Crystal record: K4CuAlF8 (C2/m)

The starting structure is that of K2NiF4 (I4/mmm), with Ni replaced by equal parts of Cu and Al in one ordered arrangement.

Quantum ESPRESSO relaxed the cell in PBEsol, with GBRV 1.5 ultrasoft PBEsol pseudopotentials, cutoffs of 45 Ry for the orbitals and 360 Ry for the density, and Gaussian smearing of 0.02 eV. A copy was also relaxed with the machine-learned potential SevenNet-l3i5.

Computing times, on virtual CPUs of a shared server
Method | k-points | One run
PBEsol (Quantum ESPRESSO) | 7×7×3 | 4.1 min on 8 CPUs
mBJ (VASP) | 7×7×3 | not given
SevenNet-l3i5 | n/a | under 1 s on 1 CPU
One run is the wall time to compute the 14-atom cell from scratch, at fixed geometry with those k-points, plus any analysis of its bands, orbitals and charges, which differs between methods.

The crystal is monoclinic (C2/m). Its primitive cell in extended XYZ format, in Å:
14
Lattice="7.0031 -1.9013 -0.107 7.0031 1.9013 -0.107 -2.5457 0 8.1637" pbc="T T T"
F 7.003 0 -0.107
F -0.727 0 2.385
F 2.206 0 0.777
F 10.999 0 3.329
F 5.73 0 3.975
F 12.187 0 5.565
F 0.461 0 4.621
F 9.254 0 7.173
Al -1.273 0 4.082
K 4.669 0 1.14
K 8.347 0 2.288
K 3.114 0 5.662
K 6.791 0 6.81
Cu 0 0 0

Al has 6 F at 1.78 to 1.90 Å.

Formation energy (eV/atom): PBEsol gives −2.738, SevenNet-l3i5 gives −2.810
Bulk modulus (GPa): SevenNet-l3i5 gives 32

At 0 K, SevenNet-l3i5 finds no imaginary vibration at the zone centre.